Relaxed structures: YPtSb

The amount of Ge in YPtSb was varied, by putting it in place of one Sb atom in cells of 24 and 12 atoms. In each cell the atoms and the lattice relaxed.

YPtSb (F-43m), relaxed in MS2 (GPAW):
{"group": "F-43m", "cell": {"a": 6.536}, "sites": [["Pt", "4c", 0.25, 0.25, 0.25], ["Sb", "4a", 0, 0, 0], ["Y", "4b", 0, 0, 0.5]]}

YPtSb (F-43m), relaxed in AM05 (SIESTA):
{"group": "F-43m", "cell": {"a": 6.542}, "sites": [["Pt", "4c", 0.25, 0.25, 0.25], ["Sb", "4a", 0, 0, 0], ["Y", "4b", 0, 0, 0.5]]}

Ge substituting for Sb in YPtSb (F-43m), 12.5% Ge, relaxed in r2SCAN (VASP):
{"group": "F-43m", "cell": {"a": 13.132}, "sites": [["Ge", "4a", 0, 0, 0], ["Pt", "16e", 0.1233, 0.1233, 0.1233], ["Pt", "16e", 0.1251, 0.1251, 0.6251], ["Sb", "4b", 0, 0, 0.5], ["Sb", "24g", 0.0002, 0.25, 0.25], ["Y", "4c", 0.25, 0.25, 0.25], ["Y", "4d", 0.25, 0.25, 0.75], ["Y", "24f", 0, 0, 0.2466]]}

Ge substituting for Sb in YPtSb (F-43m), 12.5% Ge, relaxed in PBEsol (GPAW):
{"group": "F-43m", "cell": {"a": 13.012}, "sites": [["Ge", "4a", 0, 0, 0], ["Pt", "16e", 0.1234, 0.1234, 0.1234], ["Pt", "16e", 0.1251, 0.1251, 0.6251], ["Sb", "4b", 0, 0, 0.5], ["Sb", "24g", 0.0002, 0.25, 0.25], ["Y", "4c", 0.25, 0.25, 0.25], ["Y", "4d", 0.25, 0.25, 0.75], ["Y", "24f", 0, 0, 0.2468]]}

Ge substituting for Sb in YPtSb (F-43m), 12.5% Ge, relaxed in AM05 (SIESTA):
{"group": "F-43m", "cell": {"a": 13.048}, "sites": [["Ge", "4a", 0, 0, 0], ["Pt", "16e", 0.1231, 0.1231, 0.1231], ["Pt", "16e", 0.1251, 0.1251, 0.6251], ["Sb", "4b", 0, 0, 0.5], ["Sb", "24g", 0.0002, 0.25, 0.25], ["Y", "4c", 0.25, 0.25, 0.25], ["Y", "4d", 0.25, 0.25, 0.75], ["Y", "24f", 0, 0, 0.2467]]}

Ge substituting for Sb in YPtSb (F-43m), 25% Ge, relaxed in r2SCAN (VASP):
{"group": "P-43m", "cell": {"a": 6.548}, "sites": [["Ge", "1a", 0, 0, 0], ["Pt", "4e", 0.247, 0.247, 0.247], ["Sb", "3c", 0, 0.5, 0.5], ["Y", "1b", 0.5, 0.5, 0.5], ["Y", "3d", 0, 0, 0.5]]}

Ge substituting for Sb in YPtSb (F-43m), 25% Ge, relaxed in PBEsol (GPAW):
{"group": "P-43m", "cell": {"a": 6.489}, "sites": [["Ge", "1a", 0, 0, 0], ["Pt", "4e", 0.2471, 0.2471, 0.2471], ["Sb", "3c", 0, 0.5, 0.5], ["Y", "1b", 0.5, 0.5, 0.5], ["Y", "3d", 0, 0, 0.5]]}

Ge substituting for Sb in YPtSb (F-43m), 25% Ge, relaxed in LDA (VASP):
{"group": "P-43m", "cell": {"a": 6.455}, "sites": [["Ge", "1a", 0, 0, 0], ["Pt", "4e", 0.247, 0.247, 0.247], ["Sb", "3c", 0, 0.5, 0.5], ["Y", "1b", 0.5, 0.5, 0.5], ["Y", "3d", 0, 0, 0.5]]}

Ge substituting for Sb in YPtSb (F-43m), 25% Ge, relaxed in MS2 (GPAW):
{"group": "P-43m", "cell": {"a": 6.502}, "sites": [["Ge", "1a", 0, 0, 0], ["Pt", "4e", 0.2477, 0.2477, 0.2477], ["Sb", "3c", 0, 0.5, 0.5], ["Y", "1b", 0.5, 0.5, 0.5], ["Y", "3d", 0, 0, 0.5]]}

Ge substituting for Sb in YPtSb (F-43m), 25% Ge, relaxed in AM05 (SIESTA):
{"group": "P-43m", "cell": {"a": 6.506}, "sites": [["Ge", "1a", 0, 0, 0], ["Pt", "4e", 0.2466, 0.2466, 0.2466], ["Sb", "3c", 0, 0.5, 0.5], ["Y", "1b", 0.5, 0.5, 0.5], ["Y", "3d", 0, 0, 0.5]]}
